Relaxed structures: CoAuInSb

The In and Sb atoms of CoAuInSb were arranged in different patterns on the sites that they share. All patterns used one cell of 16 atoms with 8 of these sites, and the atoms and the lattice relaxed.

CoAuInSb (Pmn21), relaxed in r2SCAN (VASP):
{"group": "Pmn2_1", "cell": {"a": 4.044, "b": 5.301, "c": 7.363}, "sites": [["Au", "2a", 0, 0.2782, 0.7458], ["Co", "2a", 0, 0.784, 0.75], ["In", "2a", 0, 0.4602, 0.0843], ["Sb", "2a", 0, 0.0269, 0.4199]]}

CoAuInSb (Pmn21), relaxed in PBEsol (VASP):
{"group": "Pmn2_1", "cell": {"a": 4.019, "b": 5.253, "c": 7.313}, "sites": [["Au", "2a", 0, 0.2747, 0.7469], ["Co", "2a", 0, 0.7798, 0.7499], ["In", "2a", 0, 0.4635, 0.0839], ["Sb", "2a", 0, 0.0271, 0.4193]]}

CoAuInSb (P2/m), Pm order with 67% unlike pairs, relaxed in r2SCAN (VASP):
{"group": "P2/m", "cell": {"a": 5.304, "b": 4.048, "c": 7.368, "beta": 93.56}, "sites": [["Au", "1c", 0, 0, 0.5], ["Au", "1e", 0.5, 0.5, 0], ["Co", "1b", 0, 0.5, 0], ["Co", "1g", 0.5, 0, 0.5], ["In", "2m", 0.2146, 0, 0.8384], ["Sb", "2n", 0.2823, 0.5, 0.3258]]}

CoAuInSb (P2/m), Pm order with 67% unlike pairs, relaxed in PBEsol (VASP):
{"group": "P2/m", "cell": {"a": 5.256, "b": 4.026, "c": 7.309, "beta": 93.13}, "sites": [["Au", "1c", 0, 0, 0.5], ["Au", "1e", 0.5, 0.5, 0], ["Co", "1b", 0, 0.5, 0], ["Co", "1g", 0.5, 0, 0.5], ["In", "2m", 0.2171, 0, 0.8379], ["Sb", "2n", 0.2806, 0.5, 0.3272]]}

CoAuInSb (P-1), relaxed in PBEsol (VASP):
{"group": "P-1", "cell": {"a": 6.603, "b": 6.612, "c": 8.294, "alpha": 106.43, "beta": 106.56, "gamma": 105.44}, "sites": [["Au", "1c", 0, 0.5, 0], ["Au", "1d", 0.5, 0, 0], ["Au", "2i", 0.2457, 0.2489, 0.4837], ["Co", "1f", 0.5, 0, 0.5], ["Co", "1g", 0, 0.5, 0.5], ["Co", "2i", 0.2929, 0.2849, 0.0152], ["In", "2i", 0.0296, 0.8239, 0.8501], ["In", "2i", 0.037, 0.7795, 0.3252], ["Sb", "2i", 0.4246, 0.721, 0.6639], ["Sb", "2i", 0.4711, 0.7114, 0.1846]]}

CoAuInSb (Pm), Pm order with 50% unlike pairs, relaxed in r2SCAN (VASP):
{"group": "Pm", "cell": {"a": 5.291, "b": 4.021, "c": 7.473, "beta": 90.02}, "sites": [["Au", "1a", 0.2551, 0, 0.238], ["Au", "1b", 0.7553, 0.5, 0.7619], ["Co", "1a", 0.7565, 0, 0.2931], ["Co", "1b", 0.2566, 0.5, 0.7069], ["In", "1a", 0.4582, 0, 0.9075], ["In", "1b", 0.9579, 0.5, 0.0925], ["Sb", "1a", 0.0302, 0, 0.5784], ["Sb", "1b", 0.5301, 0.5, 0.4216]]}

CoAuInSb (Pm), Pm order with 50% unlike pairs, relaxed in PBEsol (VASP):
{"group": "Pm", "cell": {"a": 5.241, "b": 3.991, "c": 7.433, "beta": 90.01}, "sites": [["Au", "1a", 0.2549, 0, 0.7605], ["Au", "1b", 0.7547, 0.5, 0.2395], ["Co", "1a", 0.7563, 0, 0.71], ["Co", "1b", 0.2561, 0.5, 0.2899], ["In", "1a", 0.4593, 0, 0.0905], ["In", "1b", 0.9595, 0.5, 0.9096], ["Sb", "1a", 0.0296, 0, 0.4222], ["Sb", "1b", 0.5296, 0.5, 0.5778]]}
